Relaxed structures: HCdOF

The outermost plane of F on both faces of a (010) film of HCdOF was replaced by Cl or Br. The film has 16 atoms in its cell. They relaxed, at the in-plane lattice that an earlier step gave it.

A (010) film of HCdOF, about 11 Å thick (on the ordered crystal's own axes), relaxed in PBEsol (doubtful):
16
Lattice="4.7882 0 0 0 3.4509 0 0 0 22.8403" pbc="T T F"
F 1.18 0 6.619
H 4.513 0 7.304
Cd 2.338 1.725 7.46
O 3.699 0 7.894
O 1.25 1.725 9.405
Cd 4.733 0 9.907
H 2.022 1.725 10.034
F 3.455 1.725 10.827
F 1.061 0 12.014
H 4.416 0 12.806
Cd 2.339 1.725 12.933
O 3.644 0 13.436
O 1.305 1.725 14.946
Cd 4.732 0 15.38
H 2.119 1.725 15.536
F 3.574 1.725 16.221

A (010) film of HCdOF, about 11 Å thick (on the ordered crystal's own axes), relaxed in r2SCAN:
16
Lattice="4.7882 0 0 0 3.4509 0 0 0 22.8403" pbc="T T F"
F 1.207 0 6.558
H 4.486 0 7.312
Cd 2.328 1.725 7.411
O 3.698 0 7.899
O 1.254 1.725 9.373
Cd 4.725 0 9.924
H 2.003 1.725 9.998
F 3.492 1.725 10.862
F 1.097 0 11.978
H 4.397 0 12.843
Cd 2.331 1.725 12.916
O 3.648 0 13.467
O 1.304 1.725 14.941
Cd 4.722 0 15.43
H 2.092 1.725 15.529
F 3.602 1.725 16.283

A (010) film of HCdOF, about 11 Å thick (on the ordered crystal's own axes), with Cl for the outermost F, relaxed in PBEsol (doubtful):
16
Lattice="4.7882 0 0 0 3.4509 0 0 0 22.6022" pbc="T T F"
Cl 1.168 0 5.817
H 4.397 0 7.183
Cd 2.334 1.725 7.28
O 3.667 0 7.86
O 1.287 1.725 9.249
Cd 4.781 0 9.809
H 2.073 1.725 9.861
F 3.485 1.725 10.712
F 1.091 0 11.89
H 4.467 0 12.741
Cd 2.387 1.725 12.793
O 3.681 0 13.353
O 1.273 1.725 14.742
Cd 4.728 0 15.322
H 2.003 1.725 15.419
Cl 3.562 1.725 16.785

A (010) film of HCdOF, about 11 Å thick (on the ordered crystal's own axes), with Cl for the outermost F, relaxed in r2SCAN:
16
Lattice="4.7882 0 0 0 3.4509 0 0 0 22.6022" pbc="T T F"
Cl 1.174 0 5.748
H 4.385 0 7.2
Cd 2.337 1.725 7.23
O 3.664 0 7.86
O 1.286 1.725 9.212
Cd 4.772 0 9.824
H 2.052 1.725 9.816
F 3.522 1.725 10.746
F 1.128 0 11.856
H 4.446 0 12.786
Cd 2.377 1.725 12.778
O 3.68 0 13.391
O 1.27 1.725 14.742
Cd 4.731 0 15.373
H 1.991 1.725 15.402
Cl 3.568 1.725 16.855

A (010) film of HCdOF, about 11 Å thick (on the ordered crystal's own axes), with Br for the outermost F, relaxed in PBEsol:
16
Lattice="4.7882 0 0 0 3.4509 0 0 0 22.6022" pbc="T T F"
Br 1.158 0 5.613
H 4.376 0 7.184
Cd 2.333 1.725 7.27
O 3.661 0 7.876
O 1.296 1.725 9.242
Cd 0.003 0 9.812
H 2.085 1.725 9.851
F 3.492 1.725 10.713
F 1.098 0 11.889
H 4.479 0 12.751
Cd 2.397 1.725 12.79
O 3.69 0 13.36
O 1.267 1.725 14.726
Cd 4.728 0 15.332
H 1.982 1.725 15.418
Br 3.552 1.725 16.989

A (010) film of HCdOF, about 11 Å thick (on the ordered crystal's own axes), with Br for the outermost F, relaxed in r2SCAN:
16
Lattice="4.7882 0 0 0 3.4509 0 0 0 22.6022" pbc="T T F"
Br 1.163 0 5.545
H 4.368 0 7.202
Cd 2.337 1.725 7.221
O 3.659 0 7.875
O 1.294 1.725 9.205
Cd 4.781 0 9.827
H 2.063 1.725 9.806
F 3.528 1.725 10.746
F 1.134 0 11.856
H 4.457 0 12.796
Cd 2.387 1.725 12.775
O 3.688 0 13.397
O 1.265 1.725 14.727
Cd 4.731 0 15.381
H 1.974 1.725 15.401
Br 3.557 1.725 17.057
